Crystal record: CuSnSb (F-43m)

The starting structure is a calculated one from the Alexandria database (agm001237052).

How was it computed?
The geometry is from r2SCAN (VASP, 500 eV cutoff) under symmetry constraints. Single-point runs followed with RPA@r2SCAN (VASP). Values from PBEsol (VASP) and the machine-learned potential PET-OMAD-S follow a separate relaxation.

Computing times, on virtual CPUs of a shared Intel Xeon server
Method | k-points | One run
r2SCAN (VASP) | 10×10×10 | not given
r2SCAN (GPAW) | 10×10×10 | 81 s on 2 CPUs
PBEsol (VASP) | 10×10×10 | not given
TASK (VASP) | 10×10×10 | not given
r2SCAN+D3(BJ) (GPAW) | 10×10×10 | 2.4 min on 2 CPUs
HSE06 (VASP) | 10×10×10 | not given
sX-LDA (VASP) | 10×10×10 | not given
RPA@r2SCAN (VASP) | n/a | not given
PET-OMAD-S | n/a | under 1 s on 1 CPU
One run is the wall time to compute the 3-atom cell from scratch, at fixed geometry with those k-points, plus any analysis of its bands, orbitals and charges, which differs between methods. HSE06 (VASP) takes its exact exchange from every second k-point along each axis. sX-LDA (VASP) takes its exact exchange from every second k-point along each axis. The RPA's time for a cell covers about twenty starts of its program, on the primitive cell and several k-meshes, which count as one run.

The RPA's numerical error is about 5 meV per atom in a crystal with a clear gap and 15 in one without, or at times three times that, so it doesn't resolve smaller differences.

Where are the atoms?
{"space_group": "F-43m (No. 216)", "abc_angstrom": [6.516, 6.516, 6.516], "angles": [90, 90, 90], "sites": [["Cu", "4a", 0, 0, 0], ["Sn", "4c", 0.25, 0.25, 0.25], ["Sb", "4d", 0.25, 0.25, 0.75]]}

What is known of its stability?
At 0 K, PBEsol finds no imaginary vibration at the zone centre. In r2SCAN it is unstable against its elements.

What does the calculation predict?
Property | Method and value
Formation energy (eV/atom) | r2SCAN gives 0.114, PBEsol gives 0.035, RPA@r2SCAN gives 0.072, PET-OMAD-S gives 0.042
Volume per atom (Å³) | r2SCAN gives 23.06, PBEsol gives 22.49, PET-OMAD-S gives 22.50
Bulk modulus (GPa) | r2SCAN gives 71, PBEsol gives 75, PET-OMAD-S gives 72
Shear modulus (GPa) | r2SCAN gives 14, PBEsol gives 16, PET-OMAD-S gives 8
Debye temperature from elasticity (K) | r2SCAN gives 167, PBEsol gives 173, PET-OMAD-S gives 125
Highest TO phonon at Γ (cm⁻¹) | PBEsol gives 117, PET-OMAD-S gives 112

It has no band gap in r2SCAN.